Relaxed structures: KLaTi2O6

In KLaTi2O6, every Ti atom was replaced by Zr, Nb or Hf. Each began in the structure of KLaTi2O6, and the atoms and the lattice relaxed within its symmetry.

KLaHf2O6 (Amm2), held on the lattice of KLaTi2O6, relaxed in PBE (VASP):
{"group": "Amm2", "cell": {"a": 7.861, "b": 5.587, "c": 5.608}, "sites": [["Hf", "4c", 0.2457, 0, 0.4979], ["K", "2a", 0, 0, 0.9926], ["La", "2b", 0.5, 0, 0.0046], ["O", "2a", 0, 0, 0.4729], ["O", "2b", 0.5, 0, 0.4801], ["O", "8f", 0.2806, 0.2465, 0.7491]]}
